Relaxed structures: CrTaO4

Biaxial strain was applied to CrTaO4 in the (001) plane. Positive strain is tensile. The atoms and the rest of the lattice relaxed, so that the only stress is the imposed one.

CrTaO4 (I41md), +1% biaxial strain in the (001) plane, spin-polarized, relaxed in PBEsol (VASP):
{"group": "I4_1md", "cell": {"a": 6.643, "c": 5.925}, "sites": [["Cr", "4a", 0, 0, 0.2506], ["O", "8b", 0, 0.2991, 0.2461], ["O", "8b", 0, 0.3037, 0.7482], ["Ta", "4a", 0, 0, 0.7608]]}

CrTaO4 (I41md), +2% biaxial strain in the (001) plane, spin-polarized, relaxed in PBEsol (VASP):
{"group": "I4_1md", "cell": {"a": 6.708, "c": 5.885}, "sites": [["Cr", "4a", 0, 0, 0.2507], ["O", "8b", 0, 0.2994, 0.246], ["O", "8b", 0, 0.3031, 0.7485], ["Ta", "4a", 0, 0, 0.7603]]}

CrTaO4 (I41md), +3% biaxial strain in the (001) plane, spin-polarized, relaxed in PBEsol (VASP):
{"group": "I4_1md", "cell": {"a": 6.774, "c": 5.848}, "sites": [["Cr", "4a", 0, 0, 0.2508], ["O", "8b", 0, 0.3001, 0.2459], ["O", "8b", 0, 0.3026, 0.7488], ["Ta", "4a", 0, 0, 0.7596]]}

CrTaO4 (I41md), +3% biaxial strain in the (001) plane, other dimensions held, spin-polarized, relaxed in PBEsol (VASP):
{"group": "I4_1md", "cell": {"a": 6.774, "c": 5.969}, "sites": [["Cr", "4a", 0, 0, 0.2507], ["O", "8b", 0, 0.3016, 0.2445], ["O", "8b", 0, 0.3041, 0.7503], ["Ta", "4a", 0, 0, 0.7598]]}
